Relaxed structures: Cd4SSe3

In Cd4SSe3, one Se atom in 12 (site 1 of 3) was replaced by As, Te or Bi. All runs used one cell of 32 atoms, in which the atoms and the lattice relaxed.

As substituting for Se (site 1 of 3) in Cd4SSe3 (Cm), 1 in 12, spin-polarized, relaxed in PBEsol:
32
Lattice="-3.4394 4.2352 6.4892 3.4394 4.2352 -6.4892 -12.3519 -4.2352 -6.5679" pbc="T T T"
Cd -6.972 0 -9.221
Cd -11.135 0 -8.781
Cd -3.276 2.125 -8.727
As -8.908 0 -7.502
Cd -8.577 -2.062 -5.967
Cd -8.577 2.062 -5.967
Cd -0.725 4.235 -5.923
Cd -5.122 0 -5.427
Cd -5.101 4.235 -5.425
S -6.356 2.126 -4.747
S 1.513 4.235 -4.746
Se -10.636 -2.129 -4.295
Se -10.636 2.129 -4.295
Se -2.746 4.235 -4.247
Cd -10.433 0 -2.783
Cd -2.518 2.111 -2.737
Cd -2.518 6.36 -2.737
Cd -6.715 2.11 -2.237
Se -8.113 0 -1.538
Se -0.21 2.123 -1.506
Se -8.082 4.235 -1.532
Se -0.21 6.348 -1.506
Se -12.32 0 -0.967
Se -4.421 2.123 -0.946
Se -4.421 6.347 -0.946
Cd -4.145 4.235 0.588
Cd -0.661 2.109 1.089
Cd -0.661 6.362 1.089
S -9.795 2.109 1.742
S -1.899 4.235 1.772
Se -6.193 4.235 2.232
Cd -2.272 4.235 4.289

Te substituting for Se (site 1 of 3) in Cd4SSe3 (Cm), 1 in 12, relaxed in PBEsol:
32
Lattice="-3.4705 4.274 6.5399 3.4705 4.274 -6.5399 -12.3199 -4.274 -6.5428" pbc="T T T"
Cd -6.847 0 -9.343
Cd -3.229 2.14 -8.757
Te -8.867 0 -7.486
Cd -0.709 4.274 -5.972
Cd -8.563 -2.215 -5.88
Cd -8.563 2.215 -5.88
Cd -5.123 0 -5.448
Cd -5.051 4.274 -5.419
S 1.541 4.274 -4.799
S -6.306 2.154 -4.73
Se -10.62 -2.125 -4.253
Se -10.62 2.125 -4.253
Se -2.693 4.274 -4.237
Cd -10.38 0 -2.73
Cd -2.526 2.114 -2.75
Cd -2.526 6.434 -2.75
Cd 1.032 4.274 -2.316
Cd -14.602 0 -2.232
Cd -6.699 2.134 -2.218
Se -8.064 0 -1.488
Se -0.218 2.11 -1.505
Se -8.046 4.274 -1.498
Se -0.218 6.438 -1.505
Se -12.295 0 -0.937
Se -4.403 2.147 -0.924
Se -4.403 6.401 -0.924
Cd -4.16 4.274 0.608
Cd -0.669 2.137 1.104
Cd -0.669 6.411 1.104
S -9.776 2.12 1.81
S -1.906 4.274 1.79
Se -6.213 4.274 2.262

Bi substituting for Se (site 1 of 3) in Cd4SSe3 (Cm), 1 in 12, spin-polarized, relaxed in PBEsol:
32
Lattice="-3.4499 4.2566 6.5151 3.4499 4.2566 -6.5151 -12.4619 -4.2566 -6.6322" pbc="T T T"
Cd -6.926 0 -9.386
Cd -3.303 2.139 -8.746
Bi -9.093 0 -7.586
Cd -0.747 4.257 -5.997
Cd -8.588 -2.2 -5.903
Cd -8.588 2.2 -5.903
Cd -5.204 0 -5.483
Cd -5.072 4.257 -5.443
S 1.501 4.257 -4.838
S -6.355 2.16 -4.742
Se -10.735 -2.115 -4.346
Se -10.735 2.115 -4.346
Se -2.726 4.257 -4.255
Cd -10.489 0 -2.8
Cd -2.585 2.088 -2.774
Cd -2.585 6.425 -2.774
Cd 0.95 4.257 -2.365
Cd -14.733 0 -2.326
Cd -6.752 2.117 -2.231
Se -8.164 0 -1.551
Se -8.118 4.257 -1.557
Se -0.278 2.085 -1.528
Se -0.278 6.428 -1.528
Se -12.412 0 -1.011
Se -4.458 2.149 -0.951
Se -4.458 6.364 -0.951
Cd -4.157 4.257 0.601
Cd -0.661 2.125 1.086
Cd -0.661 6.388 1.086
S -9.805 2.097 1.773
S -1.901 4.257 1.781
Se -6.262 4.257 2.189
